Relaxed structures: Co2NiSi6

Shear strain was applied to Co2NiSi6 between [1-100] and [11-20]. The strain is the decrease of the right angle between them, in hundredths of a radian. Indices refer to the conventional cell of the ordered crystal (P-3m1). On the cubic axes of the simpler crystal in which Co and Ni aren't told apart, [11-20] is of the type <110> and [1-100] is of the type <211>. Only the atoms relaxed in the strained cells.

Co2NiSi6 (P-3m1), +1.8% shear strain between [1-100] and [11-20], relaxed in PBE (VASP):
{"group": "P-1", "cell": {"a": 3.764, "b": 3.793, "c": 9.34, "alpha": 90.0, "beta": 90.0, "gamma": 119.22}, "sites": [["Co", "2i", 0.3334, 0.6664, 0.6676], ["Ni", "1a", 0, 0, 0], ["Si", "2i", 0, 0.0029, 0.745], ["Si", "2i", 0.3333, 0.6636, 0.9123], ["Si", "2i", 0.3334, 0.6697, 0.4188]]}

Co2NiSi6 (P-3m1), +3.6% shear strain between [1-100] and [11-20], relaxed in PBE (VASP):
{"group": "P-1", "cell": {"a": 3.734, "b": 3.794, "c": 9.34, "alpha": 90.0, "beta": 90.0, "gamma": 118.44}, "sites": [["Co", "2i", 0.3334, 0.6663, 0.6676], ["Ni", "1a", 0, 0, 0], ["Si", "2i", 0.0002, 0.0059, 0.7453], ["Si", "2i", 0.3332, 0.6605, 0.9121], ["Si", "2i", 0.3335, 0.6726, 0.4189]]}

Co2NiSi6 (P-3m1), +5.4% shear strain between [1-100] and [11-20], relaxed in PBE (VASP):
{"group": "P-1", "cell": {"a": 3.705, "b": 3.795, "c": 9.34, "alpha": 90.0, "beta": 90.0, "gamma": 117.66}, "sites": [["Co", "2i", 0.3333, 0.666, 0.6676], ["Ni", "1a", 0, 0, 0], ["Si", "2i", 0.0004, 0.0089, 0.7455], ["Si", "2i", 0.3328, 0.6573, 0.912], ["Si", "2i", 0.3339, 0.6757, 0.4191]]}
